Relaxed structures: Ga4P2AsSb

In Ga4P2AsSb, a fraction x of the As atoms was replaced by N. Every composition used one cell of 16 atoms with 2 of these sites, and the atoms and the lattice relaxed.

Ga4P2AsSb (Cm), relaxed in r2SCAN (VASP):
{"group": "Cm", "cell": {"a": 6.925, "b": 3.999, "c": 13.236, "beta": 90.02}, "sites": [["As", "2a", 0.1665, 0.5, 0.3133], ["Ga", "2a", 0.1664, 0.5, 0.0147], ["Ga", "2a", 0.1667, 0.5, 0.4996], ["Ga", "2a", 0.333, 0, 0.2502], ["Ga", "2a", 0.3338, 0, 0.7336], ["P", "2a", 0.333, 0, 0.0705], ["P", "2a", 0.3334, 0, 0.5554], ["Sb", "2a", 0.1672, 0.5, 0.8146]]}

Ga4P2AsSb (Cm), relaxed in PBEsol (VASP):
{"group": "Cm", "cell": {"a": 6.908, "b": 3.989, "c": 13.196, "beta": 90.01}, "sites": [["As", "2a", 0.1669, 0.5, 0.6868], ["Ga", "2a", 0.1663, 0.5, 0.5001], ["Ga", "2a", 0.1669, 0.5, 0.9847], ["Ga", "2a", 0.3332, 0, 0.2667], ["Ga", "2a", 0.3336, 0, 0.75], ["P", "2a", 0.333, 0, 0.4449], ["P", "2a", 0.3335, 0, 0.9298], ["Sb", "2a", 0.1665, 0.5, 0.1849]]}

Ga8P4AsNSb2 (Cm), relaxed in PBEsol (VASP):
{"group": "Cm", "cell": {"a": 26.695, "b": 3.885, "c": 6.693, "beta": 104.42}, "sites": [["As", "2a", 0.3448, 0, 0.0117], ["Ga", "2a", 0.1364, 0.5, 0.9851], ["Ga", "2a", 0.1402, 0, 0.4612], ["Ga", "2a", 0.2519, 0, 0.9203], ["Ga", "2a", 0.2663, 0.5, 0.4309], ["Ga", "2a", 0.3649, 0, 0.6514], ["Ga", "2a", 0.3673, 0.5, 0.2437], ["Ga", "2a", 0.4832, 0, 0.148], ["Ga", "2a", 0.4927, 0.5, 0.6608], ["N", "2a", 0.343, 0.5, 0.5037], ["P", "2a", 0.2257, 0.5, 0.0675], ["P", "2a", 0.2307, 0, 0.5556], ["P", "2a", 0.4591, 0, 0.7824], ["P", "2a", 0.4594, 0.5, 0.3015], ["Sb", "2a", 0.0874, 0.5, 0.2653], ["Sb", "2a", 0.0949, 0, 0.7589]]}

Ga4P2NSb (Cm), relaxed in r2SCAN (VASP):
{"group": "Cm", "cell": {"a": 6.575, "b": 3.806, "c": 12.705, "beta": 90.01}, "sites": [["Ga", "2a", 0.1663, 0.5, 0.9718], ["Ga", "2a", 0.1672, 0.5, 0.5314], ["Ga", "2a", 0.3331, 0, 0.2816], ["Ga", "2a", 0.3331, 0, 0.7216], ["N", "2a", 0.1664, 0.5, 0.6849], ["P", "2a", 0.3327, 0, 0.911], ["P", "2a", 0.3334, 0, 0.4637], ["Sb", "2a", 0.1677, 0.5, 0.1821]]}

Ga4P2NSb (Cm), relaxed in PBEsol (VASP):
{"group": "Cm", "cell": {"a": 6.544, "b": 3.791, "c": 12.693, "beta": 90.02}, "sites": [["Ga", "2a", 0.1666, 0.5, 0.5323], ["Ga", "2a", 0.1672, 0.5, 0.9713], ["Ga", "2a", 0.3322, 0, 0.2824], ["Ga", "2a", 0.3342, 0, 0.7209], ["N", "2a", 0.1667, 0.5, 0.6855], ["P", "2a", 0.3327, 0, 0.4643], ["P", "2a", 0.3334, 0, 0.9103], ["Sb", "2a", 0.1671, 0.5, 0.1811]]}
